Crystal record: ScNbO4 (Cmcm)

ScNbO4 was built from ScVO4 (Cmcm) by replacing V by Nb.

How was it computed?
VASP relaxed the cell in HSE06, with PBE PAW potentials (O, Sc_sv, Nb_sv), a 520 eV cutoff, Gaussian smearing of 0.02 eV, 25% exact exchange screened at 0.2 1/Å, and energies, forces and stresses corrected to twice the k-points along each axis by r2SCAN's change. That geometry also served for TPSS (Quantum ESPRESSO). A copy was also relaxed with r2SCAN (VASP) and the machine-learned potential MACE-MPA-0.

Computing times, on virtual CPUs of a shared Intel Xeon server
Method | k-points | One run
HSE06 (VASP) | 3×3×2 | not given
r2SCAN (VASP) | 6×6×4 | not given
TPSS (Quantum ESPRESSO) | 6×6×4 | 5.5 min on 16 CPUs
r2SCANh (VASP) | 3×3×2 | not given
HSE06+BSE (VASP) | 5×5×4 | not given
MACE-MPA-0 | n/a | under 1 s on 1 CPU
One run is the wall time to compute the 12-atom cell from scratch, at fixed geometry with those k-points, plus any analysis of its bands, orbitals and charges, which differs between methods. Semilocal runs correct the energies, forces and stresses of HSE06 (VASP) for a coarse k-mesh, and a single run's time leaves them out. The time of a method with +BSE in its name includes its semilocal bands and screening, but not the run whose gap it borrows.

Optical values are for the mean permittivity over polarisations, from direct transitions, broadened by 0.1 eV or more, and lack excitons, local fields and phonons. They have a k-mesh of their own (12×12×8), which can leave them a few per cent off. For HSE06 they come from its own bands, often on a coarser mesh. The onset of absorption is not the band gap. In tests on known crystals, it was typically 23% too low in PBEsol and 8% too low in r2SCAN, but 9% too high with the hybrid HSE06. In tests on transparent crystals, the index at 589 nm was typically 11% too high in PBEsol and 6% too high in r2SCAN, and 3 or 4% off with the hybrid HSE06. The HSE06 k-mesh is coarse, which can put its gap about 0.1 eV off.

What does the calculation predict?
Property | HSE06 | r2SCAN | MACE-MPA-0 | TPSS
Band gap (eV) | 5.13 | 3.89 | n/a | 3.72
Formation energy (eV/atom) | −3.169 | −3.272 | n/a | n/a
Volume per atom (Å³) | 14.30 | 14.23 | 14.79 | n/a
Onset of strong absorption (10 per μm), in eV | 6.19 | 4.94 | n/a | n/a
Reflectance at 589 nm (%) | 10.0 | 12.7 | n/a | n/a
Refractive index at 589 nm | 1.92 | 2.10 | n/a | n/a

In HSE06 the gap is direct. Excitons were added by the Bethe-Salpeter equation (HSE06+BSE, in VASP), on PBEsol bands moved rigidly to the gap of HSE06. In tests, such excitons' binding energies lay up to 35% above those of published calculations. The ions are held still. In a polar crystal their screening weakens the real binding, at times severalfold if it is well under 1 eV. The equation's k-mesh and limited bands can put its refractive index 5% off, or 10% near the absorption edge. HSE06's gap is often 1 to 3 eV too narrow in a wide-gap crystal, and about 1 eV in a thin film, which puts the excitons too low by as much, and an index up to 15% too high. In HSE06+BSE, the lowest direct exciton's binding energy is 0.54 eV and the mean refractive index at 589 nm is 2.09. The binding energy counts from the smallest direct gap, and that exciton is dark or weak.

What is known of its stability?
At 0 K, MACE-MPA-0 finds no imaginary vibration in a supercell of 48 atoms.

Where are the atoms?
{"space_group": "Cmcm (No. 63)", "abc_angstrom": [5.914, 8.87, 6.543], "angles": [90, 90, 90], "sites": [["O", "8f", 0, 0.232, 0.5326], ["O", "8g", 0.2348, 0.0251, 0.25], ["Sc", "4a", 0, 0, 0], ["Nb", "4c", 0, 0.6459, 0.25]]}

Sc has 6 O at 2.07 to 2.16 Å; Nb has 4 O at 1.79 to 1.90 Å.